TaMn2Si (Fm-3m)

The starting structure is a calculated one from the Alexandria database (agm002241946).

How was it computed?
We optimised the atoms and lattice with plane-wave PBEsol in our DFT code, keeping the symmetry. We then ran the hybrid HSE06 (our DFT code) and r2SCAN (VASP) on the result. For comparison we relaxed it with the machine-learned potential SevenNet-0.

Computing times, on virtual CPUs of a shared AMD EPYC server
Method | k-points | One run
PBEsol (our DFT code) | 12×12×12 | 22 s on 1 CPU
r2SCAN (VASP) | 12×12×12 | not given
OFR2 (VASP) | 12×12×12 | not given
HISS (our DFT code) | 11×11×11 | 27 s on 12 CPUs
HSE06 (our DFT code) | 11×11×11 | 37 s on 12 CPUs
SevenNet-0 | n/a | under 1 s on 1 CPU
PBEsol+DMFT (w2dynamics) | 10×10×10 | not given
One run is the wall time to compute the 4-atom cell from scratch, at fixed geometry with those k-points, plus any analysis of its bands, orbitals and charges, which differs between methods. DMFT's k-points and times are for primitive cells, which can have fewer atoms, and one run covers its bands and all the iterations of its loop.

The formation energy's elemental references include antiferromagnetic fcc Mn. The Fermi velocity is from interpolated bands, which at times puts it 10 to 20% too low. HSE06 tends to make a metal's bands too wide and its moments too large, so a GGA is often nearer to measurement. The density of states is a broadened average over interpolated bands, and can be 20% or more from the value at the Fermi level itself. The spins were started parallel, and another order may lie lower.

What does the calculation predict?
Property | Method and value
Formation energy (eV/atom) | PBEsol gives −0.477, SevenNet-0 gives −0.431
Spin moment per atom (μB) | PBEsol gives 0.23, HSE06 gives 0.25, r2SCAN gives 0.25
Volume per atom (Å³) | PBEsol gives 12.25, SevenNet-0 gives 12.63
Bulk modulus (GPa) | PBEsol gives 260, SevenNet-0 gives 227
Density of states at E_F (states/eV per atom) | PBEsol gives 0.85, HSE06 gives 0.44, r2SCAN gives 0.64
Shear modulus (GPa) | PBEsol gives 127, SevenNet-0 gives 45
Debye temperature from elasticity (K) | PBEsol gives 493, SevenNet-0 gives 301
Highest phonon at Γ (cm⁻¹) | PBEsol gives 320, SevenNet-0 gives 274
Mean Fermi velocity (10⁵ m/s) | PBEsol gives 2.3, r2SCAN gives 2.6

It has no band gap in PBEsol, and the states at the Fermi level are mainly Mn d. It has none in HISS or HSE06 either. Dynamical mean-field theory (PBEsol+DMFT in w2dynamics; U = 6 eV and J = 0.76 eV on Mn d) describes the paramagnet at 600 K. Such results depend on U and J. The paramagnet is a Fermi liquid. It has a mass enhancement of 1.5 and no large unscreened d moment.

What is known of its stability?
At 0 K, PBEsol finds no imaginary vibration at the zone centre.

Where are the atoms?
The crystal is cubic (Fm-3m). Its primitive cell in extended XYZ format, in Å:
4
Lattice="0 2.9042 2.9042 2.9042 0 2.9042 2.9042 2.9042 0" pbc="T T T"
Si 2.904 2.904 2.904
Mn 1.452 1.452 1.452
Mn 4.356 4.356 4.356
Ta 0 0 0